Computed properties of CsSn2F5 (I4/mmm)

CsSn2F5 was modelled from CsPb2F5 (I4/mmm) by replacing Pb by Sn.

Method
The geometry is from r2SCAN (our DFT code, 500 eV cutoff) under symmetry constraints. Single-point runs followed with the hybrid HSE06 (VASP). Values from PBEsol (our DFT code) follow a separate relaxation.

Computing times, on virtual CPUs of a shared AMD EPYC server
Method | k-points | One run
r2SCAN (our DFT code) | 6×6×6 | 36 s on 1 CPU
PBEsol (our DFT code) | 6×6×6 | 26 s on 1 CPU
r2SCAN+rVV10+SOC (our DFT code) | 6×6×6 | 50 s on 1 CPU
HISS (our DFT code) | 3×3×3 | 32 s on 1 CPU
HSE06 (VASP) | 3×3×3 | not given
HSE06+BSE (VASP) | 5×5×5 | not given
One run is the wall time to compute the 8-atom cell from scratch, at fixed geometry with those k-points, plus any analysis of its bands, orbitals and charges, which differs between methods. The time of a method with +BSE in its name includes its semilocal bands and screening, but not the run whose gap it borrows.

A machine-learned potential finds that this structure, once disturbed, distorts and gains at least 18 meV per atom.

Structure
The crystal is tetragonal (I4/mmm). Its primitive cell in extended XYZ format, in Å:
8
Lattice="-4.5641 0 0 0 0 -4.5641 2.2821 -7.2161 2.2821" pbc="T T T"
F -2.282 0 -2.282
F -2.282 -5.349 0
F 0 -1.867 -2.282
F 0 -5.349 -2.282
F -2.282 -1.867 0
Cs 0 0 0
Sn -2.282 -2.267 -2.282
Sn 0 -4.949 0

Sn has 5 F at 2.27 to 2.32 Å.

Stability
At 0 K, r2SCAN finds it unstable, with imaginary vibration at the zone centre (down to 167i cm⁻¹), though local-orbital WC in the program SIESTA finds no imaginary vibration at the zone centre.

Properties
Property | r2SCAN | HSE06 | PBEsol
Band gap (eV) | 3.49 | 4.02 | 2.94
Formation energy (eV/atom) | −2.532 | n/a | −2.384
Volume per atom (Å³) | 18.79 | n/a | 18.69
Harmonic-mean electron mass (m_e) | n/a | n/a | 0.411
Harmonic-mean hole mass (m_e) | 0.99 | n/a | 0.91
Mean electronic permittivity | 3.42 | n/a | 3.70

In r2SCAN the gap is direct; the valence edge is mainly Sn s, F p and Sn p; the conduction edge is mainly Sn p. SOGGA11 in the program VASP has no result, as it relaxes the parent to another structure. Excitons were added by the Bethe-Salpeter equation (HSE06+BSE, in VASP), on PBEsol bands moved rigidly to the gap of HSE06. The equation's k-mesh and limited bands can put its refractive index 5% off, or 10% near the absorption edge. HSE06's gap is often 1 to 3 eV too narrow in a wide-gap crystal, and about 1 eV in a thin film, which puts the excitons too low by as much, and an index up to 15% too high. In HSE06+BSE, the mean refractive index at 589 nm is 2.21.